Relaxed structures: In3PAsSb

Biaxial strain was applied to In3PAsSb in the (100) plane. Positive strain is tensile. Indices refer to the conventional cell of the ordered crystal (Imm2). On the tetragonal axes of the simpler crystal in which P and As aren't told apart, (100) is of the type {100}. The atoms and the rest of the lattice relaxed, so that the only stress is the imposed one.

In3PAsSb (Imm2), -0.75% biaxial strain in the (100) plane, relaxed in PBE (VASP):
{"group": "Imm2", "cell": {"a": 4.398, "b": 4.455, "c": 18.611}, "sites": [["As", "2a", 0, 0, 0.2445], ["In", "2b", 0, 0.5, 0.0112], ["In", "2b", 0, 0.5, 0.3251], ["In", "2b", 0, 0.5, 0.6625], ["P", "2a", 0, 0, 0.5877], ["Sb", "2a", 0, 0, 0.9189]]}

In3PAsSb (Imm2), +0.75% biaxial strain in the (100) plane, relaxed in PBE (VASP):
{"group": "Imm2", "cell": {"a": 4.409, "b": 4.465, "c": 18.893}, "sites": [["As", "2a", 0, 0, 0.2561], ["In", "2b", 0, 0.5, 0.3368], ["In", "2b", 0, 0.5, 0.674], ["In", "2b", 0, 0.5, 0.9882], ["P", "2a", 0, 0, 0.913], ["Sb", "2a", 0, 0, 0.5819]]}

In3PAsSb (Imm2), +1.5% biaxial strain in the (100) plane, relaxed in PBE (VASP):
{"group": "Imm2", "cell": {"a": 4.389, "b": 4.498, "c": 19.033}, "sites": [["As", "2a", 0, 0, 0.2564], ["In", "2b", 0, 0.5, 0.3365], ["In", "2b", 0, 0.5, 0.6737], ["In", "2b", 0, 0.5, 0.9881], ["P", "2a", 0, 0, 0.9133], ["Sb", "2a", 0, 0, 0.5822]]}

In3PAsSb (Imm2), +1.5% biaxial strain in the (100) plane, other dimensions held, relaxed in PBE (VASP):
{"group": "Imm2", "cell": {"a": 4.431, "b": 4.498, "c": 19.033}, "sites": [["As", "2a", 0, 0, 0.2561], ["In", "2b", 0, 0.5, 0.3367], ["In", "2b", 0, 0.5, 0.6739], ["In", "2b", 0, 0.5, 0.9883], ["P", "2a", 0, 0, 0.913], ["Sb", "2a", 0, 0, 0.5819]]}
